Relaxed structures from a DFT study of interstitial Cu in Y2O3 (Ia-3)

They can include metastable forms and reference structures, such as a clean host or a free molecule. Learned potentials proposed many of the starting structures, and made any amorphous part.

A periodic cell (CuO48Y32, net moment 1 μB), relaxed in HSE06:
81
Lattice="0 0 -10.6087 0 10.6087 0 10.6087 0 0" pbc="T T T"
Y 2.619 2.975 -10.606
O 3.817 1.372 -9.583
O 6.739 3.939 -9.581
O 1.46 6.632 -9.594
O 9.076 9.214 -9.604
O 9.37 1.677 -9.299
O 1.021 3.808 -9.238
O 6.325 6.782 -9.24
O 4.293 9.105 -9.24
O 6.625 1.044 -9.145
O 3.894 4.25 -9.133
O 9.189 6.307 -9.149
O 1.464 9.4 -9.093
Y 5.289 2.658 -8.323
Y 10.565 7.846 -8.331
Y 8.273 0.043 -7.993
Y 2.288 5.279 -7.966
Y 7.575 5.288 -7.971
Y 3.132 10.595 -7.963
Cu 0.455 10.555 -7.923
Y 10.557 2.67 -7.648
Y 5.315 7.939 -7.609
O 9.199 4.274 -6.8
O 3.905 6.344 -6.807
O 6.695 9.56 -6.799
O 1.462 0.997 -6.661
O 4.29 1.481 -6.687
O 6.321 3.819 -6.698
O 1.022 6.763 -6.702
O 9.613 9.131 -6.695
O 1.468 3.899 -6.361
O 6.79 6.681 -6.354
O 9.084 1.397 -6.317
O 3.844 9.211 -6.344
Y 2.652 2.297 -5.29
Y 7.929 3.012 -5.31
Y 5.28 5.308 -5.314
Y 10.595 5.288 -5.309
Y 2.624 7.616 -5.322
Y 7.96 8.304 -5.326
Y 5.313 10.599 -5.296
Y 10.55 0.036 -5.189
O 6.78 1.379 -4.264
O 3.799 3.927 -4.268
O 9.112 6.686 -4.277
O 1.465 9.231 -4.243
O 1.036 1.506 -3.891
O 9.543 3.814 -3.937
O 4.229 6.794 -3.944
O 6.346 9.099 -3.941
O 3.912 1.036 -3.815
O 6.656 4.264 -3.824
O 1.365 6.344 -3.826
O 9.202 9.544 -3.795
Y 5.281 2.651 -3.012
Y 10.599 7.941 -2.992
Y 2.976 5.294 -2.663
Y 8.276 5.314 -2.678
Y 7.576 10.599 -2.656
Y 2.291 10.602 -2.636
Y 10.576 2.661 -2.307
Y 5.28 7.945 -2.328
O 9.19 1.053 -1.525
O 1.358 4.249 -1.501
O 6.651 6.342 -1.51
O 3.9 9.54 -1.499
O 6.291 1.461 -1.42
O 4.232 3.802 -1.389
O 9.54 6.786 -1.393
O 1.022 9.117 -1.367
O 9.077 3.941 -1.089
O 3.789 6.671 -1.067
O 6.768 9.212 -1.069
O 1.452 1.372 -1.045
Y 7.872 2.355 -0.059
Y 10.536 0.027 -0.03
Y 5.266 5.303 -0.014
Y 10.579 5.274 -0.025
Y 7.923 7.595 -0.022
Y 2.641 8.273 -0.014
Y 5.295 10.596 -0.026

A periodic cell (CuO48Y32, charge +3, net moment 2 μB), relaxed in DD-RSH-CAM:
81
Lattice="0 0 -10.6087 0 10.6087 0 10.6087 0 0" pbc="T T T"
Y 2.648 2.994 -10.606
O 3.807 1.385 -9.563
O 6.756 3.952 -9.601
O 1.474 6.67 -9.547
O 8.848 9.138 -9.337
O 9.538 1.475 -9.231
O 1.046 3.806 -9.212
O 4.184 9.11 -9.247
O 6.656 1.101 -9.116
O 3.917 4.28 -9.145
O 6.576 7.05 -9.132
O 1.337 9.596 -9.146
O 9.134 6.578 -8.853
Y 5.258 2.66 -8.314
Y 0.171 7.953 -8.254
Y 2.978 0.021 -7.968
Y 7.644 5.119 -7.959
Cu 7.946 7.948 -7.953
Y 8.248 0.168 -7.948
Y 2.305 5.266 -7.938
Y 5.113 7.943 -7.653
Y 0.025 2.627 -7.593
O 6.758 9.318 -7.054
O 1.366 1.007 -6.762
O 9.237 4.186 -6.791
O 3.946 6.3 -6.761
O 9.316 8.847 -6.775
O 4.238 1.481 -6.695
O 6.355 3.812 -6.676
O 1.099 6.786 -6.66
O 7.045 6.758 -6.57
O 3.81 9.226 -6.36
O 9.137 1.335 -6.306
O 1.476 3.902 -6.344
Y 5.232 0.023 -5.279
Y 2.636 2.293 -5.301
Y 7.963 2.978 -5.271
Y 5.271 5.234 -5.27
Y 10.602 5.291 -5.298
Y 2.659 7.59 -5.263
Y 0.021 0.017 -5.237
Y 7.941 8.247 -5.122
O 6.755 1.369 -4.286
O 3.832 3.911 -4.27
O 9.109 6.654 -4.191
O 1.478 9.211 -4.245
O 6.297 9.139 -3.955
O 1.026 1.456 -3.915
O 9.555 3.81 -3.907
O 4.28 6.759 -3.923
O 3.909 1.024 -3.837
O 6.687 4.238 -3.811
O 1.382 6.338 -3.816
O 9.225 9.541 -3.821
Y 5.293 2.636 -3
Y 0.02 7.931 -2.987
Y 7.587 0.028 -2.669
Y 2.991 5.295 -2.658
Y 8.306 5.259 -2.629
Y 2.292 10.601 -2.64
Y 10.599 2.651 -2.298
Y 5.264 7.965 -2.311
O 9.205 1.05 -1.487
O 1.375 4.263 -1.461
O 6.668 6.355 -1.477
O 3.902 9.558 -1.482
O 6.337 1.477 -1.392
O 4.258 3.831 -1.383
O 1.004 9.137 -1.375
O 9.595 6.757 -1.343
O 3.805 6.685 -1.053
O 6.784 9.242 -1.108
O 1.452 1.377 -1.029
O 9.137 3.918 -1.012
Y 7.952 7.649 -0.177
Y 5.263 5.27 -0.06
Y 0.013 0.054 -0.028
Y 7.929 2.31 -0.027
Y 0.052 5.264 -0.018
Y 2.625 8.306 -0.035
Y 5.291 10.605 -0.001

A periodic cell (CuO48Y32, charge +2, net moment 1 μB), relaxed in DD-RSH-CAM:
81
Lattice="0 0 -10.6087 0 10.6087 0 10.6087 0 0" pbc="T T T"
O 3.817 1.386 -9.567
O 6.756 3.908 -9.607
O 1.469 6.694 -9.543
O 6.364 6.833 -9.272
O 8.906 9.149 -9.337
O 9.562 1.488 -9.229
O 1.042 3.831 -9.215
O 4.21 9.121 -9.242
O 6.676 1.081 -9.114
O 3.911 4.269 -9.138
O 1.356 9.598 -9.141
O 9.117 6.551 -8.912
Y 5.272 2.653 -8.322
Y 0.139 7.992 -8.246
Y 2.997 0.019 -7.966
Y 7.612 5.143 -7.986
Cu 7.956 7.955 -7.956
Y 8.3 0.159 -7.925
Y 2.306 5.283 -7.945
Y 5.165 7.919 -7.665
Y 0.032 2.65 -7.59
O 6.795 9.36 -6.999
O 1.392 1.033 -6.773
O 9.236 4.221 -6.798
O 3.947 6.313 -6.77
O 4.262 1.471 -6.697
O 6.35 3.814 -6.683
O 1.094 6.79 -6.669
O 7.006 6.762 -6.575
O 9.548 9.078 -6.639
O 3.834 9.217 -6.369
O 9.156 1.394 -6.305
O 1.487 3.916 -6.345
Y 5.274 0.011 -5.3
Y 2.651 2.296 -5.303
Y 7.971 3.001 -5.281
Y 0 5.305 -5.304
Y 5.299 5.264 -5.285
Y 2.665 7.597 -5.275
Y 0.021 10.604 -5.279
Y 7.997 8.306 -5.171
O 6.781 1.372 -4.287
O 3.849 3.921 -4.281
O 9.124 6.68 -4.216
O 1.502 9.215 -4.235
O 6.338 9.134 -3.957
O 1.06 1.485 -3.905
O 9.567 3.825 -3.91
O 4.282 6.77 -3.933
O 3.934 1.024 -3.846
O 6.697 4.252 -3.821
O 1.39 6.345 -3.817
O 9.239 9.556 -3.781
Y 5.304 2.646 -3.006
Y 0.027 7.947 -2.98
Y 7.598 0.022 -2.659
Y 3.004 5.295 -2.655
Y 2.3 0.007 -2.648
Y 8.314 5.28 -2.644
Y 0 2.657 -2.297
Y 5.277 7.964 -2.322
O 9.216 1.05 -1.482
O 1.369 4.279 -1.457
O 6.673 6.355 -1.522
O 3.914 9.566 -1.486
O 6.345 1.477 -1.393
O 4.244 3.817 -1.398
O 1.022 9.14 -1.37
O 9.575 6.777 -1.346
O 3.801 6.696 -1.068
O 6.788 9.231 -1.087
O 1.454 1.381 -1.022
O 9.132 3.93 -1.017
Y 7.915 7.605 -0.132
Y 0.005 0.038 -0.018
Y 7.941 2.302 -0.022
Y 2.652 3.007 -0.001
Y 0.03 5.29 -0.003
Y 5.282 5.307 -0.025
Y 2.639 8.314 -0.028
Y 5.303 10.606 0.001

A periodic cell (CuO48Y32, charge +1), relaxed in DD-RSH-CAM:
81
Lattice="0 0 -10.6087 0 10.6087 0 10.6087 0 0" pbc="T T T"
O 3.822 1.375 -9.574
O 6.775 3.906 -9.574
O 1.462 6.673 -9.576
O 9.091 9.192 -9.581
O 9.617 1.389 -9.185
O 1.015 3.821 -9.229
O 6.321 6.768 -9.232
O 4.258 9.126 -9.231
O 1.376 9.524 -9.157
O 6.675 1.055 -9.147
O 3.897 4.247 -9.137
O 9.193 6.307 -9.149
Y 5.289 2.666 -8.326
Y 10.563 7.843 -8.346
Y 2.295 5.297 -7.963
Y 7.567 5.299 -7.964
Y 3.111 10.602 -7.967
Y 8.209 10.602 -7.966
Cu 0.316 10.576 -7.941
Y 10.568 2.744 -7.591
Y 5.293 7.932 -7.607
O 1.373 1.072 -6.772
O 9.195 4.282 -6.785
O 3.899 6.351 -6.794
O 6.677 9.543 -6.78
O 4.258 1.469 -6.699
O 6.32 3.826 -6.7
O 1.014 6.775 -6.703
O 9.625 9.212 -6.747
O 9.083 1.4 -6.352
O 1.462 3.921 -6.354
O 6.774 6.691 -6.354
O 3.822 9.219 -6.358
Y 2.653 2.31 -5.3
Y 7.918 3.012 -5.306
Y 5.281 5.308 -5.304
Y 10.59 5.307 -5.295
Y 2.626 7.609 -5.314
Y 7.933 8.3 -5.302
Y 5.29 10.599 -5.29
Y 10.548 0.046 -5.189
O 6.767 1.377 -4.26
O 3.803 3.917 -4.267
O 9.108 6.691 -4.27
O 1.449 9.24 -4.264
O 1.046 1.501 -3.912
O 9.54 3.816 -3.927
O 4.229 6.789 -3.931
O 6.344 9.108 -3.934
O 3.91 1.044 -3.827
O 6.662 4.258 -3.827
O 1.364 6.35 -3.83
O 9.196 9.555 -3.817
Y 5.288 2.658 -3.006
Y 10.596 7.932 -3.011
Y 2.984 5.298 -2.661
Y 8.281 5.297 -2.662
Y 2.307 10.602 -2.659
Y 7.565 10.602 -2.659
Y 10.595 2.664 -2.308
Y 5.287 7.938 -2.315
O 9.198 1.04 -1.504
O 1.365 4.246 -1.492
O 6.663 6.338 -1.495
O 3.911 9.552 -1.492
O 6.343 1.486 -1.388
O 4.228 3.807 -1.391
O 9.538 6.777 -1.396
O 1.046 9.095 -1.406
O 1.451 1.357 -1.057
O 9.107 3.905 -1.051
O 3.804 6.678 -1.055
O 6.767 9.217 -1.062
Y 10.549 10.553 -0.122
Y 7.931 2.294 -0.02
Y 2.627 2.985 -0.007
Y 5.281 5.285 -0.018
Y 10.591 5.288 -0.03
Y 7.919 7.587 -0.015
Y 2.654 8.284 -0.023
Y 5.294 10.603 -0.029

A periodic cell (CuO48Y32, charge -1), relaxed in DD-RSH-CAM:
81
Lattice="0 0 -10.6087 0 10.6087 0 10.6087 0 0" pbc="T T T"
Y 7.984 2.299 -10.598
Y 2.693 8.264 -10.59
Y 5.273 10.605 -10.591
O 3.809 1.378 -9.557
O 6.807 3.918 -9.573
O 1.52 6.632 -9.562
O 9.119 9.183 -9.439
O 9.559 1.444 -9.245
O 1.102 3.762 -9.23
O 3.942 4.241 -9.153
O 9.26 6.329 -9.184
O 6.331 6.768 -9.232
O 4.253 9.124 -9.204
O 6.688 1.044 -9.108
O 1.383 9.503 -9.141
Y 5.316 2.649 -8.315
Y 0.022 7.917 -8.321
Y 2.335 5.276 -7.971
Y 7.615 5.348 -8.032
Y 3.009 10.592 -7.999
Y 8.324 10.596 -7.979
Y 0.006 2.653 -7.653
Y 5.314 7.941 -7.638
O 1.441 1.107 -6.885
O 9.249 4.311 -6.832
O 3.934 6.343 -6.795
O 6.686 9.54 -6.795
O 4.288 1.458 -6.702
O 6.35 3.867 -6.734
O 1.085 6.778 -6.693
O 9.624 9.082 -6.667
O 9.136 1.434 -6.418
O 1.501 3.929 -6.355
O 6.796 6.684 -6.375
O 3.791 9.217 -6.341
Y 0.262 10.544 -5.468
Y 7.967 3.125 -5.37
Y 7.934 8.265 -5.358
Y 2.71 2.321 -5.332
Y 0.035 5.338 -5.305
Y 5.313 5.309 -5.312
Y 2.657 7.57 -5.286
Y 5.306 10.575 -5.29
Cu 8.42 0.418 -4.769
O 6.741 1.47 -4.426
O 3.863 3.904 -4.273
O 9.145 6.777 -4.237
O 1.446 9.188 -4.242
O 1.146 1.464 -4.002
O 9.589 3.855 -3.961
O 6.715 4.274 -3.854
O 4.266 6.767 -3.928
O 6.399 9.071 -3.877
O 3.967 1.032 -3.825
O 1.421 6.298 -3.824
Y 5.364 2.618 -3.028
Y 10.588 7.951 -2.831
Y 3.02 5.266 -2.657
Y 8.356 5.271 -2.652
Y 2.349 10.587 -2.655
Y 0.002 2.59 -2.369
Y 5.303 7.929 -2.28
Y 7.683 10.424 -2.342
O 9.178 9.095 -1.589
O 9.211 1.163 -1.462
O 1.418 4.179 -1.51
O 6.746 6.336 -1.516
O 3.943 9.56 -1.49
O 6.365 1.435 -1.376
O 4.292 3.776 -1.404
O 9.708 6.534 -1.419
O 1.248 9.049 -1.392
O 1.471 1.319 -1.111
O 9.138 3.874 -1.062
O 3.846 6.644 -1.055
O 6.589 9.13 -0.882
Y 8.12 7.68 -0.167
Y 10.475 10.412 -0.186
Y 2.657 2.949 -0.037
Y 0.032 5.207 -0.003
Y 5.351 5.298 -0.018

A periodic cell (CuO48Y32, charge -2, net moment 1 μB), relaxed in DD-RSH-CAM:
81
Lattice="0 0 -10.6087 0 10.6087 0 10.6087 0 0" pbc="T T T"
Y 7.979 2.302 -10.595
Y 0.032 5.231 -10.602
Y 5.251 10.604 -10.568
O 6.8 3.917 -9.569
O 1.536 6.649 -9.56
O 3.786 1.369 -9.546
O 9.135 9.193 -9.438
O 9.549 1.457 -9.251
O 1.38 9.56 -9.27
O 1.093 3.767 -9.234
O 3.938 4.233 -9.158
O 9.267 6.333 -9.174
O 6.34 6.762 -9.237
O 4.238 9.101 -9.19
O 6.676 1.043 -9.104
Y 5.292 2.63 -8.31
Y 0.098 7.991 -8.279
Y 2.32 5.268 -7.97
Y 7.623 5.35 -8.03
Y 8.317 10.594 -7.978
Y 2.959 10.505 -7.931
Y 10.606 2.655 -7.649
Y 5.327 7.942 -7.627
O 1.452 1.173 -6.899
O 9.234 4.297 -6.824
O 3.92 6.345 -6.816
O 6.704 9.544 -6.799
O 4.297 1.441 -6.686
O 6.334 3.857 -6.729
O 1.04 6.681 -6.708
O 9.544 9.061 -6.68
O 9.126 1.425 -6.427
O 6.79 6.676 -6.373
O 1.499 3.922 -6.345
O 3.931 9.194 -6.293
Y 0.341 10.455 -5.55
Y 7.955 3.11 -5.367
Y 2.6 7.623 -5.364
Y 7.936 8.266 -5.359
Y 2.713 2.325 -5.335
Y 0.029 5.318 -5.298
Y 5.293 5.324 -5.314
Y 5.348 10.578 -5.282
Cu 8.532 0.399 -4.745
O 6.801 1.453 -4.364
O 3.862 3.912 -4.268
O 9.13 6.762 -4.236
O 1.469 9.184 -4.185
O 1.172 1.46 -4.012
O 9.57 3.836 -3.953
O 6.706 4.278 -3.855
O 4.259 6.779 -3.938
O 6.409 9.073 -3.86
O 3.992 1.039 -3.819
O 1.407 6.307 -3.839
Y 5.365 2.623 -3.016
Y 10.572 7.978 -2.848
Y 3.009 5.288 -2.675
Y 2.352 10.593 -2.664
Y 8.353 5.273 -2.648
Y 0.005 2.585 -2.38
Y 5.297 7.93 -2.285
Y 7.663 10.433 -2.349
O 9.162 9.102 -1.583
O 9.196 1.179 -1.476
O 1.413 4.187 -1.516
O 6.744 6.336 -1.515
O 3.944 9.563 -1.486
O 6.348 1.439 -1.357
O 4.288 3.781 -1.404
O 9.706 6.544 -1.421
O 1.238 9.055 -1.416
O 1.464 1.331 -1.123
O 9.137 3.884 -1.052
O 3.846 6.644 -1.064
O 6.581 9.132 -0.868
Y 10.477 10.414 -0.199
Y 8.129 7.687 -0.15
Y 2.651 2.943 -0.034
Y 5.345 5.299 -0.016
Y 2.683 8.278 -0.003

A periodic cell (CuO48Y32, charge -3), relaxed in DD-RSH-CAM:
81
Lattice="0 0 -10.6087 0 10.6087 0 10.6087 0 0" pbc="T T T"
Y 7.979 2.307 -10.597
Y 0.017 5.247 -10.595
Y 5.242 10.603 -10.559
O 3.807 1.393 -9.58
O 6.788 3.91 -9.575
O 1.529 6.663 -9.568
O 9.154 9.198 -9.434
O 9.544 1.462 -9.256
O 1.393 9.607 -9.341
O 1.086 3.777 -9.238
O 3.931 4.235 -9.156
O 9.232 6.296 -9.198
O 6.336 6.758 -9.231
O 4.243 9.103 -9.182
O 6.676 1.04 -9.109
Y 5.28 2.618 -8.312
Y 0.181 8.066 -8.225
Y 2.308 5.279 -7.975
Y 7.62 5.338 -8.035
Y 8.315 10.587 -7.979
Y 2.921 10.431 -7.88
Y 10.607 2.652 -7.652
Y 5.318 7.939 -7.619
O 1.453 1.199 -6.901
O 9.225 4.282 -6.816
O 3.909 6.336 -6.814
O 6.713 9.543 -6.799
O 4.299 1.438 -6.678
O 6.325 3.848 -6.722
O 0.99 6.616 -6.726
O 9.502 9.059 -6.674
O 9.109 1.426 -6.441
O 6.783 6.668 -6.376
O 1.504 3.915 -6.345
O 4.007 9.179 -6.25
Y 0.376 10.418 -5.585
Y 2.543 7.679 -5.453
Y 7.945 3.099 -5.366
Y 7.938 8.255 -5.357
Y 2.709 2.322 -5.337
Y 0.035 5.302 -5.294
Y 5.281 5.334 -5.307
Y 5.364 10.588 -5.282
Cu 8.57 0.394 -4.738
O 6.816 1.454 -4.341
O 3.859 3.912 -4.27
O 9.125 6.744 -4.236
O 1.471 9.189 -4.156
O 1.191 1.475 -4
O 9.559 3.825 -3.949
O 4.291 6.764 -3.915
O 6.415 9.084 -3.851
O 4.003 1.038 -3.811
O 6.702 4.276 -3.85
O 1.399 6.315 -3.849
Y 5.36 2.627 -3.01
Y 10.569 7.989 -2.855
Y 3.006 5.303 -2.691
Y 2.35 10.595 -2.664
Y 8.35 5.275 -2.644
Y 0.01 2.589 -2.378
Y 5.306 7.927 -2.284
Y 7.669 10.424 -2.342
O 9.166 9.102 -1.575
O 9.193 1.185 -1.482
O 1.41 4.196 -1.519
O 6.745 6.331 -1.504
O 3.948 9.562 -1.488
O 6.35 1.438 -1.357
O 4.29 3.791 -1.406
O 9.706 6.548 -1.428
O 1.242 9.046 -1.427
O 1.461 1.338 -1.128
O 9.132 3.887 -1.053
O 3.846 6.646 -1.066
O 6.586 9.136 -0.858
Y 10.482 10.409 -0.21
Y 8.144 7.689 -0.14
Y 2.651 2.946 -0.035
Y 5.336 5.304 -0.008
Y 2.684 8.287 -0.004

A periodic cell (CuO48Y32, net moment 1 μB), relaxed in DD-RSH-CAM:
81
Lattice="0 0 -10.6087 0 10.6087 0 10.6087 0 0" pbc="T T T"
Y 2.607 2.968 -10.597
O 3.838 1.38 -9.591
O 6.735 3.933 -9.579
O 1.454 6.631 -9.593
O 9.096 9.226 -9.581
O 9.346 1.649 -9.272
O 1.011 3.832 -9.234
O 9.183 6.312 -9.156
O 6.327 6.781 -9.235
O 4.286 9.12 -9.237
O 6.623 1.038 -9.147
O 3.886 4.245 -9.134
O 1.455 9.363 -9.083
Y 5.287 2.657 -8.328
Y 10.57 7.835 -8.335
Y 3.111 0.001 -7.978
Y 8.252 0.047 -7.993
Y 2.284 5.282 -7.967
Y 7.569 5.288 -7.971
Cu 0.438 10.545 -7.916
Y 10.571 2.667 -7.656
Y 5.302 7.945 -7.606
O 9.2 4.27 -6.801
O 3.901 6.347 -6.8
O 6.698 9.559 -6.799
O 4.276 1.477 -6.698
O 6.324 3.826 -6.701
O 1.021 6.755 -6.703
O 9.62 9.169 -6.718
O 1.451 0.979 -6.625
O 1.465 3.891 -6.37
O 6.785 6.693 -6.361
O 3.84 9.213 -6.351
O 9.104 1.393 -6.338
Y 2.649 2.291 -5.287
Y 7.933 3.013 -5.32
Y 5.283 5.31 -5.312
Y 10.598 5.281 -5.311
Y 2.626 7.609 -5.323
Y 7.963 8.314 -5.326
Y 5.307 10.602 -5.304
Y 10.559 0.038 -5.175
O 6.778 1.38 -4.269
O 3.808 3.925 -4.267
O 9.122 6.693 -4.279
O 1.461 9.223 -4.234
O 1.035 1.502 -3.883
O 9.539 3.818 -3.937
O 4.227 6.791 -3.938
O 6.348 9.108 -3.941
O 3.91 1.035 -3.824
O 6.665 4.261 -3.833
O 1.368 6.344 -3.831
O 9.201 9.542 -3.8
Y 5.281 2.651 -3.019
Y 10.602 7.942 -2.993
Y 2.984 5.289 -2.661
Y 8.28 5.317 -2.679
Y 7.574 10.601 -2.656
Y 2.291 10.602 -2.637
Y 10.58 2.664 -2.304
Y 5.287 7.942 -2.322
O 9.195 1.056 -1.515
O 1.36 4.248 -1.495
O 6.658 6.343 -1.498
O 3.899 9.534 -1.498
O 6.3 1.458 -1.426
O 4.229 3.804 -1.391
O 9.537 6.787 -1.396
O 1.029 9.126 -1.365
O 1.449 1.373 -1.067
O 9.082 3.939 -1.091
O 3.8 6.672 -1.069
O 6.769 9.211 -1.069
Y 7.878 2.346 -0.052
Y 10.556 0.04 -0.024
Y 5.264 5.298 -0.012
Y 10.581 5.278 -0.03
Y 7.926 7.598 -0.02
Y 2.642 8.272 -0.011
Y 5.292 10.598 -0.032

A periodic cell (CuO48Y32, charge +3), relaxed in DD-RSH-CAM:
81
Lattice="0 0 -10.6087 0 10.6087 0 10.6087 0 0" pbc="T T T"
Y 2.663 2.998 -10.602
Y 5.306 10.598 -10.604
O 3.821 1.379 -9.564
O 6.752 3.887 -9.622
O 1.433 6.699 -9.532
O 6.312 6.783 -9.313
O 4.191 9.113 -9.25
O 9.569 1.458 -9.233
O 1.035 3.833 -9.227
O 8.748 9.062 -9.204
O 6.675 1.084 -9.095
O 3.904 4.263 -9.143
O 1.338 9.611 -9.139
O 9.021 6.676 -8.758
Y 5.261 2.651 -8.319
Y 0.162 8.021 -8.191
Y 3.001 0.024 -7.961
Y 7.604 5.103 -8.005
Y 2.303 5.278 -7.951
Cu 7.956 7.955 -7.956
Y 8.308 0.199 -7.907
Y 5.142 7.889 -7.721
Y 0.043 2.651 -7.592
O 6.891 9.235 -7.154
O 1.4 1.039 -6.769
O 9.236 4.218 -6.817
O 3.965 6.3 -6.773
O 4.268 1.47 -6.684
O 6.343 3.844 -6.679
O 1.113 6.797 -6.662
O 7.164 6.848 -6.708
O 9.601 9.128 -6.598
O 3.871 9.212 -6.38
O 9.161 1.415 -6.29
O 1.483 3.924 -6.348
Y 0.037 0.016 -5.261
Y 2.641 2.304 -5.31
Y 7.967 3.009 -5.276
Y 5.233 5.207 -5.253
Y 10.606 5.312 -5.308
Y 2.675 7.603 -5.266
Y 5.221 0.034 -5.24
Y 8.057 8.324 -5.155
O 6.773 1.37 -4.289
O 3.831 3.908 -4.266
O 9.121 6.685 -4.208
O 1.519 9.219 -4.229
O 6.351 9.132 -3.988
O 1.078 1.5 -3.899
O 9.561 3.834 -3.916
O 4.28 6.759 -3.936
O 3.929 1.032 -3.828
O 6.684 4.251 -3.816
O 1.383 6.347 -3.815
O 9.257 9.562 -3.761
Y 5.31 2.643 -2.984
Y 0.035 7.95 -2.966
Y 7.606 0.023 -2.659
Y 2.993 5.302 -2.654
Y 2.31 0 -2.649
Y 8.307 5.279 -2.644
Y 10.602 2.659 -2.319
Y 5.268 7.96 -2.337
O 9.229 1.052 -1.487
O 1.374 4.27 -1.475
O 6.656 6.348 -1.542
O 3.92 9.564 -1.488
O 6.351 1.468 -1.387
O 4.226 3.802 -1.404
O 1.023 9.152 -1.367
O 9.561 6.779 -1.315
O 3.784 6.691 -1.075
O 6.791 9.226 -1.096
O 1.472 1.394 -1.037
O 9.139 3.932 -1.014
Y 0.07 0.095 -0.05
Y 0.083 5.268 -0.063
Y 7.855 7.587 -0.148
Y 7.946 2.293 -0.027
Y 5.266 5.286 -0.042
Y 2.629 8.307 -0.037

A periodic cell (CuO48Y32, charge +3), relaxed in HSE06:
81
Lattice="0 0 -10.6087 0 10.6087 0 10.6087 0 0" pbc="T T T"
Y 2.663 2.993 -10.606
Y 5.304 10.604 -10.607
O 3.812 1.375 -9.569
O 6.752 3.883 -9.626
O 1.438 6.698 -9.531
O 6.301 6.765 -9.315
O 4.199 9.112 -9.258
O 9.569 1.46 -9.231
O 1.031 3.827 -9.234
O 8.772 9.079 -9.222
O 6.673 1.073 -9.086
O 3.906 4.267 -9.141
O 1.34 9.616 -9.137
O 9.037 6.667 -8.772
Y 5.256 2.648 -8.317
Y 0.168 8.028 -8.184
Y 2.997 0.022 -7.962
Y 7.593 5.104 -8.013
Y 2.303 5.279 -7.95
Y 8.307 0.205 -7.893
Cu 7.953 7.959 -7.946
Y 5.135 7.883 -7.725
Y 0.043 2.654 -7.596
O 6.864 9.257 -7.11
O 1.397 1.037 -6.773
O 9.236 4.233 -6.829
O 3.96 6.295 -6.778
O 4.273 1.47 -6.685
O 6.343 3.837 -6.682
O 1.103 6.8 -6.655
O 7.114 6.83 -6.672
O 9.604 9.142 -6.595
O 3.859 9.211 -6.382
O 9.162 1.421 -6.285
O 1.49 3.924 -6.347
Y 0.036 0.024 -5.255
Y 5.234 0.02 -5.258
Y 2.649 2.307 -5.311
Y 7.968 3.01 -5.277
Y 5.252 5.227 -5.262
Y 0.002 5.305 -5.305
Y 2.671 7.611 -5.269
Y 8.055 8.325 -5.148
O 6.785 1.363 -4.301
O 3.839 3.916 -4.281
O 9.117 6.679 -4.214
O 1.524 9.227 -4.229
O 6.351 9.125 -3.979
O 1.082 1.509 -3.899
O 9.564 3.827 -3.918
O 4.282 6.769 -3.941
O 3.941 1.023 -3.832
O 6.686 4.255 -3.814
O 1.383 6.343 -3.812
O 9.262 9.564 -3.748
Y 5.312 2.641 -2.992
Y 0.04 7.948 -2.963
Y 7.608 0.026 -2.658
Y 2.991 5.294 -2.663
Y 2.319 0.004 -2.648
Y 8.306 5.278 -2.641
Y 10.604 2.66 -2.322
Y 5.267 7.963 -2.337
O 6.652 6.347 -1.553
O 9.231 1.05 -1.491
O 1.368 4.274 -1.479
O 3.922 9.566 -1.49
O 6.349 1.477 -1.386
O 4.227 3.79 -1.409
O 1.024 9.145 -1.363
O 9.565 6.789 -1.316
O 3.776 6.682 -1.076
O 6.799 9.23 -1.085
O 1.471 1.386 -1.03
O 9.134 3.935 -1.004
Y 0.081 5.275 -0.061
Y 5.268 5.28 -0.051
Y 7.856 7.583 -0.146
Y 0.06 0.082 -0.048
Y 7.946 2.293 -0.025
Y 2.631 8.298 -0.035

A periodic cell (CuO48Y32, net moment 1 μB), relaxed in HSE06:
81
Lattice="0 0 -10.6087 0 10.6087 0 10.6087 0 0" pbc="T T T"
Y 5.314 5.28 -10.606
Y 2.678 8.276 -10.599
O 3.826 1.365 -9.569
O 6.808 3.906 -9.569
O 1.51 6.651 -9.571
O 9.149 9.189 -9.606
O 9.594 1.46 -9.281
O 6.702 1.022 -9.15
O 1.067 3.79 -9.242
O 6.354 6.79 -9.232
O 4.277 9.111 -9.228
O 3.944 4.228 -9.119
O 9.24 6.325 -9.131
O 1.393 9.54 -9.127
Y 5.322 2.624 -8.297
Y 0.022 7.923 -8.318
Y 8.331 10.564 -8.066
Y 2.328 5.28 -7.968
Y 7.609 5.315 -7.974
Y 2.992 10.599 -7.972
Y 0.014 2.641 -7.64
Y 5.326 7.96 -7.609
O 1.367 1.022 -6.796
O 9.24 4.293 -6.808
O 3.94 6.346 -6.814
O 6.695 9.613 -6.782
O 4.243 1.464 -6.682
O 6.344 3.844 -6.702
O 1.069 6.768 -6.701
O 9.604 9.076 -6.699
O 9.092 1.463 -6.514
O 1.499 3.9 -6.373
O 6.799 6.695 -6.353
O 3.795 9.202 -6.369
Cu 7.923 0.455 -5.358
Y 2.636 2.291 -5.312
Y 7.963 3.133 -5.318
Y 0.026 5.295 -5.318
Y 5.296 5.313 -5.314
Y 2.656 7.576 -5.313
Y 7.993 8.272 -5.261
Y 0.03 10.536 -5.277
Y 5.189 10.55 -5.269
O 6.661 1.462 -4.308
O 3.816 3.911 -4.269
O 9.145 6.625 -4.261
O 1.525 9.19 -4.251
O 1.045 1.452 -3.933
O 9.584 3.816 -3.932
O 4.264 6.78 -3.925
O 6.317 9.084 -3.907
O 3.891 1.036 -3.798
O 6.688 4.29 -3.823
O 1.42 6.291 -3.844
O 9.299 9.37 -3.628
Y 5.29 2.652 -3.007
Y 0.059 7.872 -2.949
Y 3.012 5.28 -2.654
Y 8.323 5.289 -2.646
Y 2.307 10.577 -2.643
Y 7.648 10.557 -2.635
Y 10.605 2.619 -2.329
Y 5.31 7.929 -2.293
O 9.238 1.02 -1.497
O 1.389 4.232 -1.503
O 6.698 6.322 -1.485
O 3.937 9.543 -1.49
O 6.361 1.468 -1.405
O 4.268 3.799 -1.378
O 9.581 6.739 -1.365
O 1.089 9.077 -1.363
O 1.501 1.358 -1.056
O 9.132 3.894 -1.054
O 3.824 6.656 -1.04
O 6.8 9.199 -1.031
Y 7.966 2.288 -0.025
Y 2.663 2.976 -0.01
Y 0.014 5.266 -0.001
Y 7.971 7.575 -0.017
Y 0.025 10.579 -0.03
Y 5.309 10.595 -0.017
